Relaxed structures: SrPd2As2

In SrPd2As2, one Pd atom in 12 was replaced by Zn or Pt. All runs used one cell of 30 atoms, in which the atoms and the lattice relaxed.

SrPd2As2 (P2/m), relaxed in r2SCAN:
{"group": "P2/m", "cell": {"a": 4.292, "b": 4.294, "c": 5.494, "beta": 90.01}, "sites": [["As", "2n", 0.5, 0.5, 0.756], ["Pd", "1f", 0, 0.5, 0.5], ["Pd", "1g", 0.5, 0, 0.5], ["Sr", "1a", 0, 0, 0]]}

SrPd2As2 (P2/m), relaxed in PBE:
{"group": "P2/m", "cell": {"a": 4.329, "b": 4.33, "c": 5.518, "beta": 90.05}, "sites": [["As", "2n", 0.4997, 0.5, 0.2438], ["Pd", "1f", 0, 0.5, 0.5], ["Pd", "1g", 0.5, 0, 0.5], ["Sr", "1a", 0, 0, 0]]}

Zn substituting for Pd in SrPd2As2 (P2/m), 1 in 12, relaxed in r2SCAN:
{"group": "C2/m", "cell": {"a": 14.15, "b": 8.511, "c": 12.085, "beta": 122.46}, "sites": [["As", "4i", 0.0391, 0, 0.9175], ["As", "4i", 0.0436, 0.5, 0.9195], ["As", "4i", 0.1209, 0.5, 0.7539], ["As", "4i", 0.1258, 0, 0.7493], ["As", "4i", 0.2058, 0, 0.5834], ["As", "4i", 0.2099, 0.5, 0.58], ["Pd", "2c", 0, 0, 0.5], ["Pd", "4g", 0, 0.25, 0], ["Pd", "4i", 0.1668, 0.5, 0.1702], ["Pd", "4i", 0.1724, 0, 0.1678], ["Pd", "8j", 0.1548, 0.2559, 0.6559], ["Sr", "4e", 0.25, 0.25, 0], ["Sr", "8j", 0.0861, 0.2483, 0.329], ["Zn", "2d", 0, 0.5, 0.5]]}

Zn substituting for Pd in SrPd2As2 (P2/m), 1 in 12, relaxed in PBE:
{"group": "C2/m", "cell": {"a": 14.182, "b": 8.586, "c": 12.111, "beta": 121.95}, "sites": [["As", "4i", 0.0407, 0, 0.9173], ["As", "4i", 0.043, 0.5, 0.9185], ["As", "4i", 0.1218, 0.5, 0.755], ["As", "4i", 0.1243, 0, 0.7498], ["As", "4i", 0.2067, 0, 0.5836], ["As", "4i", 0.2109, 0.5, 0.5798], ["Pd", "2c", 0, 0, 0.5], ["Pd", "4g", 0, 0.2496, 0], ["Pd", "4i", 0.1677, 0.5, 0.1691], ["Pd", "4i", 0.1715, 0, 0.1686], ["Pd", "8j", 0.1552, 0.2555, 0.6564], ["Sr", "4e", 0.25, 0.25, 0], ["Sr", "8j", 0.0861, 0.2488, 0.329], ["Zn", "2d", 0, 0.5, 0.5]]}

Pt substituting for Pd in SrPd2As2 (P2/m), 1 in 12, relaxed in r2SCAN:
{"group": "C2/m", "cell": {"a": 13.939, "b": 8.613, "c": 11.796, "beta": 120.82}, "sites": [["As", "4i", 0.04, 0.5, 0.9129], ["As", "4i", 0.0431, 0, 0.9147], ["As", "4i", 0.1228, 0, 0.752], ["As", "4i", 0.1238, 0.5, 0.751], ["As", "4i", 0.2083, 0.5, 0.5809], ["As", "4i", 0.2104, 0, 0.5834], ["Pd", "2c", 0, 0, 0.5], ["Pd", "4g", 0, 0.2493, 0], ["Pd", "4i", 0.1666, 0, 0.1678], ["Pd", "4i", 0.168, 0.5, 0.1637], ["Pd", "8j", 0.1683, 0.249, 0.6688], ["Pt", "2d", 0, 0.5, 0.5], ["Sr", "4e", 0.25, 0.25, 0], ["Sr", "8j", 0.083, 0.2503, 0.3347]]}

Pt substituting for Pd in SrPd2As2 (P2/m), 1 in 12, relaxed in PBE:
{"group": "C2/m", "cell": {"a": 14.026, "b": 8.683, "c": 11.855, "beta": 120.64}, "sites": [["As", "4i", 0.0402, 0.5, 0.9128], ["As", "4i", 0.0431, 0, 0.9148], ["As", "4i", 0.1229, 0, 0.7521], ["As", "4i", 0.1238, 0.5, 0.7514], ["As", "4i", 0.2085, 0.5, 0.5805], ["As", "4i", 0.2104, 0, 0.5832], ["Pd", "2c", 0, 0, 0.5], ["Pd", "4g", 0, 0.2494, 0], ["Pd", "4i", 0.1665, 0, 0.1679], ["Pd", "4i", 0.168, 0.5, 0.164], ["Pd", "8j", 0.168, 0.2492, 0.6683], ["Pt", "2d", 0, 0.5, 0.5], ["Sr", "4e", 0.25, 0.25, 0], ["Sr", "8j", 0.0829, 0.2503, 0.3346]]}
